Monoclinic Mg2Ag4SiGeTe8 from first principles

This crystal was modelled from MgAg2GeTe4 (I-4; itself made from Cu2ZnGeTe4 by substitution) by replacing 50% of the Ge by Si in an ordered pattern.

Structure relaxed by PBEsol in the program GPAW. Also run on that structure: the hybrid HSE06 (VASP). Relaxed separately: the machine-learned potential MACE-MPA-0.

Computing times, on virtual CPUs of a shared server
Method | k-points | One run
PBEsol (GPAW) | 4×4×3 | 4.4 min on 8 CPUs
r2SCAN+D3(BJ) (VASP) | 4×4×3 | not given
HSE06 (VASP) | 2×2×2 | not given
MACE-MPA-0 | n/a | under 1 s on 1 CPU
One run is the wall time to compute the 16-atom cell from scratch, at fixed geometry with those k-points, plus any analysis of its bands, orbitals and charges, which differs between methods.

Spin-orbit coupling is left out of the properties listed below, though the crystal holds Te.

data_Mg2Ag4SiGeTe8
_symmetry_space_group_name_H-M 'C2'
_symmetry_Int_Tables_number 5
_cell_length_a 8.893
_cell_length_b 12.363
_cell_length_c 8.899
_cell_angle_alpha 90
_cell_angle_beta 90.01
_cell_angle_gamma 90
loop_
_atom_site_label
_atom_site_fract_x
_atom_site_fract_y
_atom_site_fract_z
Mg1 0.249 0.2499 0.2477
Si1 0 0.4998 0
Ge1 0 0 0.5
Ag1 0 0.9986 0
Ag2 0 0.5018 0.5
Ag3 0.252 0.75 0.2475
Te1 0.0043 0.8781 0.2599
Te2 0.0034 0.3825 0.7654
Te3 0.2396 0.1224 0.5041
Te4 0.2349 0.617 0.0037

Mg has 4 Te at 2.77 to 2.78 Å; Si has 4 Te at 2.54 Å; Ag has 4 Te at 2.72 to 2.78 Å.

At 0 K, MACE-MPA-0 finds no imaginary vibration in a supercell of 64 atoms.

Property | Method and value
Band gap (eV) | PBEsol gives 0.36, HSE06 gives 1.14
Formation energy (eV/atom) | PBEsol gives −0.220, MACE-MPA-0 gives −0.302
Volume per atom (Å³) | PBEsol gives 30.58, MACE-MPA-0 gives 32.80
Bulk modulus (GPa) | MACE-MPA-0 gives 35
Harmonic-mean electron mass (m_e) | PBEsol gives 0.082
Harmonic-mean hole mass (m_e) | PBEsol gives 0.16

In PBEsol the gap is direct in this ordered cell; the valence edge is mainly Te p and Ag d.